Crystal record: Eu6Ag6As17 (I-43m)

The starting structure is that of Ce6Pd6P17 (I-43m), with Ce replaced by Eu, Pd replaced by Ag, and P replaced by As.

VASP relaxed the atoms and the lattice in PBE+U, with PBE PAW potentials (As, Ag, Eu), a 520 eV cutoff, Gaussian smearing of 0.1 eV, U = 6 eV on Eu f and 4×4×4 k-points along the computed cell's own vectors. The spins are collinear and spin–orbit coupling is left out, so no moment has an orbital part. An atom's moment is the part within a sphere round it, so the atoms' moments needn't add up to the cell's. In a test, a search of spin orders like the one below ended with antiparallel spins for three in four known antiferromagnets, and with parallel ones for seven in eight ferromagnets.

Computing times, on virtual CPUs of a shared server
Method | k-points | Work | Runs | Total CPU time
PBE+U (VASP) | 4×4×4 | 1 cell of 29 atoms, relaxed | 5 | 45 h
A total includes any relaxation, mostly from another method's geometry, and further runs for band edges, spin states, other properties or references, whose cells and meshes can differ.

The PBE+U formation energy is against the pure elements, each relaxed by the same method, and has no fitted corrections. In a test on known compounds, such values lay typically 0.05 eV per atom from measured enthalpies, and over 0.18 in one case of ten. It doesn't show whether the crystal is stable against other compounds.

The crystal is cubic (I-43m). Its 29-atom cell in JSON:
{"lattice_angstrom": [[-5.6323, 5.6323, 5.6323], [5.6323, -5.6323, 5.6323], [5.6323, 5.6323, -5.6323]], "species": ["As", "As", "As", "As", "As", "As", "As", "As", "As", "As", "As", "As", "As", "As", "As", "As", "As", "Ag", "Ag", "Ag", "Ag", "Ag", "Ag", "Eu", "Eu", "Eu", "Eu", "Eu", "Eu"], "fractional": [[0.7834, 0.7834, 0.432], [0.6486, 0.2166, 0.0], [0.2166, 0.6486, 0.0], [0.3514, 0.568, 0.3514], [0.6486, 0.0, 0.2166], [0.0, 0.6486, 0.2166], [0.568, 0.3514, 0.3514], [0.432, 0.7834, 0.7834], [0.7834, 0.432, 0.7834], [0.2166, 0.0, 0.6486], [0.0, 0.2166, 0.6486], [0.3514, 0.3514, 0.568], [0.0, 0.0, 0.4249], [0.4249, 0.0, 0.0], [0.0, 0.4249, 0.0], [0.5751, 0.5751, 0.5751], [0.0, 0.0, 0.0], [0.25, 0.5, 0.75], [0.5, 0.75, 0.25], [0.5, 0.25, 0.75], [0.75, 0.25, 0.5], [0.25, 0.75, 0.5], [0.75, 0.5, 0.25], [0.2709, 0.0, 0.2709], [0.0, 0.7291, 0.7291], [0.0, 0.2709, 0.2709], [0.7291, 0.7291, 0.0], [0.2709, 0.2709, 0.0], [0.7291, 0.0, 0.7291]]}

Spin moments in μB, in the same order of atoms:
PBE+U: −0.01 −0.01 −0.01 −0.01 −0.01 −0.01 −0.01 −0.01 −0.01 −0.01 −0.01 −0.01 0.00 0.00 0.00 0.00 −0.07 0.00 0.00 0.00 0.00 0.00 0.00 6.73 6.73 6.73 6.73 6.73 6.73

Property | Method and value
Net spin moment of the 29-atom cell | PBE+U gives 42.17 μB
Formation energy | PBE+U gives −0.436 eV/atom
Volume | PBE+U gives 24.64 Å³ per atom

In PBE+U the state given has parallel spins, and no gap or one of under 0.1 eV. Its spins started with sizes of 7 μB on Eu. The crystal was first relaxed from a start with parallel spins, and two other patterns of signs were then tried at that geometry. The first state is the one given. The nearest other had antiparallel spins that don't cancel, with a net moment of 28.12 μB for this cell, and lay within 1 meV per atom of Eu of it, above or below. So small a difference leaves the true order open. The relaxation kept the symmetry of the atoms and their starting spins. Any distortions of under 0.02 Å were then averaged out.